Crystal record: Au3Cu3Sn2 (P-6m2)

The starting structure is that of Au3Sn (P6_3/mmc), with half of the Au replaced by Cu in one ordered arrangement.

GPAW relaxed the cell in PBEsol, with GPAW's PBE PAW data sets, plane waves to 600 eV, Gaussian smearing of 0.1 eV. A copy was also relaxed with the machine-learned potential MACE-MPA-0.

Computing times, on virtual CPUs of a shared server
Method | k-points | One run
PBEsol (GPAW) | 7×7×8 | 2.5 min on 2 CPUs
revTPSS (VASP) | 7×7×8 | not given
MACE-MPA-0 | n/a | under 1 s on 1 CPU
One run is the wall time to compute the 8-atom cell from scratch, at fixed geometry with those k-points, plus any analysis of its bands, orbitals and charges, which differs between methods.

A machine-learned potential finds that this structure, once disturbed, distorts and gains at least 7 meV per atom. The density of states is a broadened average over interpolated bands, and can be 20% or more from the value at the Fermi level itself.

The crystal is hexagonal (P-6m2). Its primitive cell in fractional coordinates:
a, b, c = 6.005, 6.005, 4.26 Å; α, β, γ = 90°, 90°, 120°
Cu 0.8343 0.6685 0
Cu 0.3315 0.1657 0
Cu 0.8343 0.1657 0
Sn 0 0 0.5
Sn 0.3333 0.6667 0
Au 0.5088 0.0175 0.5
Au 0.9825 0.4912 0.5
Au 0.5088 0.4912 0.5

At 0 K, MACE-MPA-0 finds it unstable, with imaginary vibration in a supercell of 64 atoms (down to 28i cm⁻¹).

Property | Method and value
Formation energy (eV/atom) | PBEsol gives −0.024, MACE-MPA-0 gives 0.004
Volume per atom (Å³) | PBEsol gives 16.63, MACE-MPA-0 gives 17.54
Bulk modulus (GPa) | MACE-MPA-0 gives 89
Density of states at E_F (states/eV per atom) | PBEsol gives 0.27

It has no band gap in PBEsol.